Relaxed structures: LaAgTiO4

Hydrostatic pressure was applied to LaAgTiO4. The atoms and the lattice relaxed at each pressure.

LaAgTiO4 (P4/nmm), unstable to distortion according to a learned potential, relaxed in HSE06 (VASP):
{"group": "P4/nmm", "origin": 2, "cell": {"a": 3.715, "c": 13.529}, "sites": [["Ag", "2c", 0.25, 0.25, 0.9253], ["La", "2c", 0.25, 0.25, 0.6071], ["O", "2c", 0.25, 0.25, 0.0986], ["O", "2c", 0.25, 0.25, 0.4311], ["O", "4f", 0.25, 0.75, 0.2669], ["Ti", "2c", 0.25, 0.25, 0.2288]]}

LaAgTiO4 (P4/nmm), unstable to distortion according to a learned potential, relaxed in PBEsol (VASP):
{"group": "P4/nmm", "origin": 2, "cell": {"a": 3.688, "c": 13.44}, "sites": [["Ag", "2c", 0.25, 0.25, 0.924], ["La", "2c", 0.25, 0.25, 0.6073], ["O", "2c", 0.25, 0.25, 0.0936], ["O", "2c", 0.25, 0.25, 0.431], ["O", "4f", 0.25, 0.75, 0.2664], ["Ti", "2c", 0.25, 0.25, 0.2258]]}

LaAgTiO4 (P4/nmm), unstable to distortion according to a learned potential, relaxed in r2SCAN (VASP):
{"group": "P4/nmm", "origin": 2, "cell": {"a": 3.718, "c": 13.546}, "sites": [["Ag", "2c", 0.25, 0.25, 0.9246], ["La", "2c", 0.25, 0.25, 0.6074], ["O", "2c", 0.25, 0.25, 0.0957], ["O", "2c", 0.25, 0.25, 0.431], ["O", "4f", 0.25, 0.75, 0.2659], ["Ti", "2c", 0.25, 0.25, 0.2269]]}

LaAgTiO4 (P4/nmm), at 3 GPa, relaxed in HSE06 (VASP):
{"group": "P4/nmm", "origin": 2, "cell": {"a": 3.695, "c": 13.382}, "sites": [["Ag", "2c", 0.25, 0.25, 0.9224], ["La", "2c", 0.25, 0.25, 0.6075], ["O", "2c", 0.25, 0.25, 0.096], ["O", "2c", 0.25, 0.25, 0.4304], ["O", "4f", 0.25, 0.75, 0.2657], ["Ti", "2c", 0.25, 0.25, 0.2271]]}

LaAgTiO4 (P4/nmm), at 3 GPa, relaxed in PBEsol (VASP):
{"group": "P4/nmm", "origin": 2, "cell": {"a": 3.673, "c": 13.222}, "sites": [["Ag", "2c", 0.25, 0.25, 0.9182], ["La", "2c", 0.25, 0.25, 0.6082], ["O", "2c", 0.25, 0.25, 0.0891], ["O", "2c", 0.25, 0.25, 0.43], ["O", "4f", 0.25, 0.75, 0.2642], ["Ti", "2c", 0.25, 0.25, 0.2228]]}

LaAgTiO4 (P4/nmm), at 3 GPa, relaxed in r2SCAN (VASP):
{"group": "P4/nmm", "origin": 2, "cell": {"a": 3.699, "c": 13.375}, "sites": [["Ag", "2c", 0.25, 0.25, 0.9209], ["La", "2c", 0.25, 0.25, 0.608], ["O", "2c", 0.25, 0.25, 0.0925], ["O", "2c", 0.25, 0.25, 0.4302], ["O", "4f", 0.25, 0.75, 0.2644], ["Ti", "2c", 0.25, 0.25, 0.2247]]}

LaAgTiO4 (P4/nmm), at 6 GPa, relaxed in HSE06 (VASP):
{"group": "P4/nmm", "origin": 2, "cell": {"a": 3.677, "c": 13.233}, "sites": [["Ag", "2c", 0.25, 0.25, 0.9196], ["La", "2c", 0.25, 0.25, 0.608], ["O", "2c", 0.25, 0.25, 0.0932], ["O", "2c", 0.25, 0.25, 0.4296], ["O", "4f", 0.25, 0.75, 0.2645], ["Ti", "2c", 0.25, 0.25, 0.2253]]}

LaAgTiO4 (P4/nmm), at 6 GPa, relaxed in PBEsol (VASP):
{"group": "P4/nmm", "origin": 2, "cell": {"a": 3.658, "c": 13.045}, "sites": [["Ag", "2c", 0.25, 0.25, 0.9139], ["La", "2c", 0.25, 0.25, 0.6089], ["O", "2c", 0.25, 0.25, 0.0853], ["O", "2c", 0.25, 0.25, 0.4291], ["O", "4f", 0.25, 0.75, 0.2625], ["Ti", "2c", 0.25, 0.25, 0.2203]]}

LaAgTiO4 (P4/nmm), at 6 GPa, relaxed in r2SCAN (VASP):
{"group": "P4/nmm", "origin": 2, "cell": {"a": 3.682, "c": 13.224}, "sites": [["Ag", "2c", 0.25, 0.25, 0.9176], ["La", "2c", 0.25, 0.25, 0.6085], ["O", "2c", 0.25, 0.25, 0.0896], ["O", "2c", 0.25, 0.25, 0.4295], ["O", "4f", 0.25, 0.75, 0.2631], ["Ti", "2c", 0.25, 0.25, 0.2228]]}

LaAgTiO4 (P4/nmm), at 9 GPa, relaxed in HSE06 (VASP):
{"group": "P4/nmm", "origin": 2, "cell": {"a": 3.661, "c": 13.097}, "sites": [["Ag", "2c", 0.25, 0.25, 0.9171], ["La", "2c", 0.25, 0.25, 0.6084], ["O", "2c", 0.25, 0.25, 0.0907], ["O", "2c", 0.25, 0.25, 0.429], ["O", "4f", 0.25, 0.75, 0.2634], ["Ti", "2c", 0.25, 0.25, 0.2236]]}

LaAgTiO4 (P4/nmm), at 9 GPa, relaxed in PBEsol (VASP):
{"group": "P4/nmm", "origin": 2, "cell": {"a": 3.642, "c": 12.906}, "sites": [["Ag", "2c", 0.25, 0.25, 0.9107], ["La", "2c", 0.25, 0.25, 0.6094], ["O", "2c", 0.25, 0.25, 0.0824], ["O", "2c", 0.25, 0.25, 0.4284], ["O", "4f", 0.25, 0.75, 0.2613], ["Ti", "2c", 0.25, 0.25, 0.2182]]}

LaAgTiO4 (P4/nmm), at 12 GPa, relaxed in HSE06 (VASP):
{"group": "P4/nmm", "origin": 2, "cell": {"a": 3.645, "c": 12.983}, "sites": [["Ag", "2c", 0.25, 0.25, 0.9149], ["La", "2c", 0.25, 0.25, 0.6088], ["O", "2c", 0.25, 0.25, 0.0884], ["O", "2c", 0.25, 0.25, 0.4284], ["O", "4f", 0.25, 0.75, 0.2625], ["Ti", "2c", 0.25, 0.25, 0.2222]]}

LaAgTiO4 (P4/nmm), at 12 GPa, relaxed in PBEsol (VASP):
{"group": "P4/nmm", "origin": 2, "cell": {"a": 3.626, "c": 12.793}, "sites": [["Ag", "2c", 0.25, 0.25, 0.9083], ["La", "2c", 0.25, 0.25, 0.6097], ["O", "2c", 0.25, 0.25, 0.0799], ["O", "2c", 0.25, 0.25, 0.4279], ["O", "4f", 0.25, 0.75, 0.2605], ["Ti", "2c", 0.25, 0.25, 0.2166]]}

LaAgTiO4 (P4/nmm), at 12 GPa, relaxed in r2SCAN (VASP):
{"group": "P4/nmm", "origin": 2, "cell": {"a": 3.651, "c": 12.967}, "sites": [["Ag", "2c", 0.25, 0.25, 0.9124], ["La", "2c", 0.25, 0.25, 0.6092], ["O", "2c", 0.25, 0.25, 0.0846], ["O", "2c", 0.25, 0.25, 0.4282], ["O", "4f", 0.25, 0.75, 0.2611], ["Ti", "2c", 0.25, 0.25, 0.2195]]}
